Trigonal RuRh3Ni2 from first principles

RuRh3Ni2 was modelled from RuCo3Ni2 (P3m1; itself made from Co by substitution) by replacing Co by Rh.

We optimised the atoms and lattice with plane-wave PBEsol in VASP, keeping the symmetry. We then ran r2SCAN+rVV10 (our DFT code) on the result. For comparison we relaxed it with the machine-learned potential MACE-MPA-0.

Computing times, on virtual CPUs of a shared Intel Xeon (Granite Rapids) server
Method | k-points | One run
PBEsol (VASP) | 16×16×3 | not given
r2SCAN+rVV10 (our DFT code) | 16×16×3 | 5.1 min on 2 CPUs
MACE-MPA-0 | n/a | under 1 s on 1 CPU
One run is the wall time to compute the 6-atom cell from scratch, at fixed geometry with those k-points, plus any analysis of its bands, orbitals and charges, which differs between methods.

The density of states is a broadened average over interpolated bands, and can be 20% or more from the value at the Fermi level itself. The spins were started parallel, and another order may lie lower.

Property | PBEsol | MACE-MPA-0 | r2SCAN+rVV10
Formation energy (eV/atom) | 0.071 | 0.056 | n/a
Spin moment per atom (μB) | 0.24 | n/a | 0.35
Volume per atom (Å³) | 12.64 | 13.14 | n/a
Bulk modulus (GPa) | n/a | 254 | n/a
Density of states at E_F (states/eV per atom) | 1.59 | n/a | 1.24

It has no band gap in PBEsol, and the states at the Fermi level are mainly Ni d and Rh d.

At 0 K, MACE-MPA-0 finds no imaginary vibration at the zone centre. In PBEsol it is unstable against its elements.

The crystal is trigonal (P3m1). Its primitive cell in JSON:
{"lattice_angstrom": [[2.6541, 0.0, 0.0], [-1.327, 2.2985, 0.0], [0.0, 0.0, 12.4307]], "species": ["Rh", "Rh", "Rh", "Ni", "Ni", "Ru"], "fractional": [[0.6667, 0.3333, 0.2414], [0.6667, 0.3333, 0.5838], [0.3333, 0.6667, 0.7612], [0.3333, 0.6667, 0.0766], [0.6667, 0.3333, 0.9246], [0.3333, 0.6667, 0.4124]]}